Relaxed structures: RhCo3Si4

In RhCo3Si4, one Si atom in 16 (next to 6 Co, 1 Rh and 6 Si) was replaced by Ga, Ge or As. All runs used one cell of 32 atoms, in which the atoms and the lattice relaxed.

Ga substituting for Si (next to 6 Co, 1 Rh and 6 Si) in RhCo3Si4 (R3), 1 in 16, relaxed in PBE (VASP):
{"group": "R3", "cell": {"a": 12.753, "c": 7.913}, "sites": [["Co", "9b", 0.0499, 0.704, 0.4507], ["Co", "9b", 0.0508, 0.2077, 0.4553], ["Co", "9b", 0.1339, 0.0142, 0.1095], ["Co", "9b", 0.1534, 0.4506, 0.4499], ["Ga", "3a", 0, 0, 0.3341], ["Rh", "3a", 0, 0, 0.6479], ["Rh", "9b", 0.1666, 0.8318, 0.9754], ["Si", "9b", 0.0181, 0.8847, 0.8904], ["Si", "9b", 0.0188, 0.3859, 0.8913], ["Si", "9b", 0.0356, 0.8172, 0.2234], ["Si", "9b", 0.1668, 0.832, 0.6688], ["Si", "9b", 0.1851, 0.7184, 0.2247]]}

Ge substituting for Si (next to 6 Co, 1 Rh and 6 Si) in RhCo3Si4 (R3), 1 in 16, relaxed in PBE (VASP):
{"group": "R3", "cell": {"a": 12.763, "c": 7.898}, "sites": [["Co", "9b", 0.0505, 0.7038, 0.4511], ["Co", "9b", 0.0505, 0.2056, 0.4524], ["Co", "9b", 0.1322, 0.0133, 0.1125], ["Co", "9b", 0.1528, 0.4503, 0.4504], ["Ge", "3a", 0, 0, 0.3336], ["Rh", "3a", 0, 0, 0.6459], ["Rh", "9b", 0.1668, 0.8319, 0.9756], ["Si", "9b", 0.0177, 0.8845, 0.8902], ["Si", "9b", 0.0178, 0.3851, 0.8909], ["Si", "9b", 0.0357, 0.815, 0.2225], ["Si", "9b", 0.1668, 0.3339, 0.6684], ["Si", "9b", 0.184, 0.7186, 0.2261]]}

As substituting for Si (next to 6 Co, 1 Rh and 6 Si) in RhCo3Si4 (R3), 1 in 16, relaxed in PBE (VASP):
{"group": "R3", "cell": {"a": 12.777, "c": 7.891}, "sites": [["As", "3a", 0, 0, 0.332], ["Co", "9b", 0.0504, 0.2034, 0.4503], ["Co", "9b", 0.051, 0.7038, 0.4517], ["Co", "9b", 0.1312, 0.0126, 0.1139], ["Co", "9b", 0.1518, 0.4497, 0.4507], ["Rh", "3a", 0, 0, 0.6463], ["Rh", "9b", 0.1671, 0.8319, 0.9759], ["Si", "9b", 0.0003, 0.4994, 0.3348], ["Si", "9b", 0.0172, 0.3847, 0.8906], ["Si", "9b", 0.0175, 0.8844, 0.89], ["Si", "9b", 0.0357, 0.8127, 0.2212], ["Si", "9b", 0.1831, 0.7187, 0.2281]]}
